Mg10LiPb (P-62m)

Mg10LiPb was built from Mg10CdPb (P-62m; itself made from Mg5In by substitution) by replacing Cd by Li.

Structure relaxed by PBEsol in the program VASP. Relaxed separately: the machine-learned potential PET-OMat-S.

Computing times, on virtual CPUs of a shared server
Method | k-points | One run
PBEsol (VASP) | 7×7×3 | 98 s on 1 CPU
PET-OMat-S | n/a | under 1 s on 1 CPU
One run is the wall time to compute the 12-atom cell from scratch, at fixed geometry with those k-points, plus any analysis of its bands, orbitals and charges, which differs between methods.

The density of states is a broadened average over interpolated bands, and can be 20% or more from the value at the Fermi level itself.

Property | PBEsol | PET-OMat-S
Formation energy (eV/atom) | −0.032 | −0.021
Volume per atom (Å³) | 22.65 | 23.07
Bulk modulus (GPa) | n/a | 32
Density of states within 0.4 eV of E_F (states/eV per atom) | 0.37 | n/a

It has no band gap in PBEsol, and the states at the Fermi level are mainly Mg p and Mg s.

At 0 K, PET-OMat-S finds no imaginary vibration in a supercell of 48 atoms.

The crystal is hexagonal (P-62m). Its primitive cell in POSCAR format:
Mg10LiPb
1.0
5.5013 0 0
-2.7506 4.7642 0
0 0 10.3684
Mg Li Pb
10 1 1
Direct
0 0.6666 0.7453
0.3333 0.6667 0
0.6666 0 0.7453
0.6667 0.3333 0
0.3334 0.3334 0.7453
0 0.6666 0.2547
0.3333 0.6667 0.5
0.6666 0 0.2547
0.6667 0.3333 0.5
0.3334 0.3334 0.2547
0 0 0.5
0 0 0